Computed properties of AlAsSe3 (C2/m)

The starting structure is a calculated one from the Alexandria database (agm003731550).

rVV10: plane-wave DFT (our DFT code), gave the structure
HSE06+D3(BJ): hybrid DFT (our DFT code), relaxed for itself
MACE-MPA-0+D3(BJ): machine-learned potential, relaxed for itself

Computing times, on virtual CPUs of a shared Intel Xeon server
Method | k-points | One run
rVV10 (our DFT code) | 8×8×8 | 5.3 min on 2 CPUs
r2SCAN+D3(BJ) (our DFT code) | 8×8×8 | 1.7 min on 4 CPUs
SCAN0 (VASP) | 4×4×4 | not given
HSE06+D3(BJ) (our DFT code) | 4×4×4 | 2.6 min on 2 CPUs
HSE06+D3(BJ) (VASP) | 4×4×4 | not given
MACE-MPA-0+D3(BJ) | n/a | under 1 s on 1 CPU
One run is the wall time to compute the 10-atom cell from scratch, at fixed geometry with those k-points, plus any analysis of its bands, orbitals and charges, which differs between methods. Semilocal runs correct the energies, forces and stresses of HSE06+D3(BJ) (our DFT code) for a coarse k-mesh, and a single run's time leaves them out.

HSE06+D3(BJ) (our DFT code): In tests on layered crystals, this functional made a layer's own lattice about 1% too small, and put the layers about 3% too close. The HSE06+D3(BJ) k-mesh is coarse, which can put its gap about 0.05 eV off. The geometry comes from the rVV10 functional, which tends to make lattice constants too large, by up to about 3%.

{"space_group": "C2/m (No. 12)", "abc_angstrom": [17.013, 3.59, 10.149], "angles": [90, 119.03, 90], "sites": [["Al", "4i", 0.1615, 0, 0.4002], ["As", "4i", 0.4412, 0, 0.2437], ["Se", "4i", 0.8517, 0, 0.0664], ["Se", "4i", 0.3063, 0, 0.4002], ["Se", "4i", 0.5752, 0, 0.2017]]}

Al has 5 Se at 2.46 to 2.56 Å; As has 3 Se at 2.47 to 2.51 Å.

Property | rVV10 | HSE06+D3(BJ) | MACE-MPA-0+D3(BJ)
Band gap (eV) | 0.60 | 1.60 | n/a
Formation energy (eV/atom) | −0.381 | −0.460 | −0.427
Volume per atom (Å³) | 27.10 | 24.71 | 25.72
Bulk modulus (GPa) | 24 | n/a | 24
Harmonic-mean electron mass (m_e) | 0.271 | 0.272 | n/a
Harmonic-mean hole mass (m_e) | n/a | 0.74 | n/a

In rVV10 the gap is direct; the valence edge is mainly Se p. SCAN0 typically makes a semiconductor's gap 0.7 eV too wide. The hybrid SCAN0 in the program VASP disagrees on the band gap, giving 2.26 eV. The cohesive energies that follow leave out zero-point motion and spin-orbit coupling. Auxiliary-field quantum Monte Carlo (AFQMC, in our DFT code with VASP) gives a cohesive energy of 3.37 ± 0.07 eV/atom at the rVV10 geometry, while PBEsol gives 3.63, r2SCAN gives 3.30, Hartree-Fock gives 1.53 and the RPA on Hartree-Fock's orbitals gives 2.91.

At 0 K, rVV10 finds no imaginary vibration at the zone centre.